Monoclinic Zn2SnTe2Se2 from first principles

Zn2SnTe2Se2 was built from Zn2SnSe4 (P-42m) by replacing 50% of the Se by Te in an ordered pattern.

We optimised the atoms and lattice with plane-wave r2SCAN in our DFT code, keeping the symmetry. For comparison we relaxed it with the hybrid HSE06 (our DFT code), PBEsol (our DFT code) and the hybrid HISS+SOC (our DFT code).

Computing times, on virtual CPUs of a shared AMD EPYC server
Method | k-points | One run
r2SCAN (our DFT code) | 5×5×5 | 89 s on 1 CPU
PBEsol (our DFT code) | 5×5×5 | 53 s on 1 CPU
r2SCAN+D3(BJ)-ATM (our DFT code) | 5×5×5 | 48 s on 1 CPU
OFR2 (VASP) | 5×5×5 | not given
HSE06 (our DFT code) | 3×3×3 | 71 s on 1 CPU
HISS+SOC (our DFT code) | 3×3×3 | 3.5 min on 4 CPUs
One run is the wall time to compute the 7-atom cell from scratch, at fixed geometry with those k-points, plus any analysis of its bands, orbitals and charges, which differs between methods. Semilocal runs correct the energies, forces and stresses of HSE06 (our DFT code) and HISS+SOC (our DFT code) for a coarse k-mesh, and a single run's time leaves them out.

HISS is a doubly range-separated hybrid on PBE, with exact exchange only at middle range. The HSE06 k-mesh is coarse, which can put its gap about 0.1 eV off.

The crystal is monoclinic, P2 (No. 3), with a = 5.846 Å, b = 5.840 Å, c = 5.940 Å, β = 92.0°. Its sites are Zn 1a (0, 0.484, 0), 1b (0, 0.016, 1/2); Te 2e (0.738, 0.774, 0.218); Se 2e (0.247, 0.230, 0.242); Sn 1d (1/2, 0.492, 1/2). Zn has 2 Se at 2.48 to 2.49 and 2 Te at 2.64 to 2.65 Å; Sn has 2 Se at 2.59 and 2 Te at 2.76 Å.

At 0 K, r2SCAN finds no imaginary vibration at the zone centre. Its r2SCAN energy of mixing from Zn2SnSe4 and Zn2SnTe4 in the P-42m structure is +17 meV/atom.

Band gap (eV): r2SCAN gives 0.19, HSE06 gives 0.64, PBEsol gives 0.00, HISS+SOC gives 0.79
Formation energy (eV/atom): r2SCAN gives −0.494, HSE06 gives −0.512, PBEsol gives −0.360
Volume per atom (Å³): r2SCAN gives 28.95, HSE06 gives 29.23, PBEsol gives 27.89, HISS+SOC gives 28.72
Bulk modulus (GPa): PBEsol gives 38
Harmonic-mean electron mass (m_e): HISS+SOC gives 0.224
Harmonic-mean hole mass (m_e): HSE06 gives 0.26, HISS+SOC gives 0.25
Shear modulus (GPa): PBEsol gives 20
Debye temperature from elasticity (K): PBEsol gives 205

The r2SCAN gap is so narrow that the bands may be crossed or inverted.